Crystal record: AuLiS (Cmcm)

This crystal was derived from AgCuS (Cmc21) by replacing Ag by Au, then replacing Cu by Li.

Method
VASP relaxed the cell in PBEsol, with PBE PAW potentials (Li_sv, S, Au), a 520 eV cutoff, Gaussian smearing of 0.1 eV. That geometry also served for the hybrid HSE06 (VASP). A copy was also relaxed with the machine-learned potential PET-OMAD-S.

Computing times, on virtual CPUs of a shared Intel Xeon server
Method | k-points | One run
PBEsol (VASP) | 11×11×5 | 1.8 min on 1 CPU
HSE06 (VASP) | 4×4×2 | 1.7 min on 6 CPUs
PET-OMAD-S | n/a | under 1 s on 1 CPU
One run is the wall time to compute the 6-atom cell from scratch, at fixed geometry with those k-points, plus any analysis of its bands, orbitals and charges, which differs between methods.

The cell's proportions changed by 31% as it relaxed. The formation energy's elemental references include the S8 molecule.

Structure
The crystal is orthorhombic (Cmcm). Its primitive cell in POSCAR format:
AuLiS
1.0
2.3464 -3.2205 0
2.3464 3.2205 0
0 0 7.5431
S Li Au
2 2 2
Direct
0.7946 0.2054 0.249
0.2054 0.7946 0.749
0.5953 0.4047 0.749
0.4047 0.5953 0.249
0 0 0.499
0 0 0.999

Li has 3 S at 2.45 to 2.51 Å.

Properties
Band gap (eV): PBEsol gives 1.35, HSE06 gives 2.34
Formation energy (eV/atom): PBEsol gives −0.655, PET-OMAD-S gives −0.647
Volume per atom (Å³): PBEsol gives 19.00, PET-OMAD-S gives 18.92
Bulk modulus (GPa): PBEsol gives 27, PET-OMAD-S gives 28
Shear modulus (GPa): PBEsol gives 9, PET-OMAD-S gives 8
Debye temperature from elasticity (K): PBEsol gives 143, PET-OMAD-S gives 133

In PBEsol the gap is indirect; the valence edge is mainly S p and Au d. r2SCAN in the program VASP has no result, as its relaxation didn't settle in 14 steps.

Stability
At 0 K, PET-OMAD-S finds no imaginary vibration in a supercell of 24 atoms.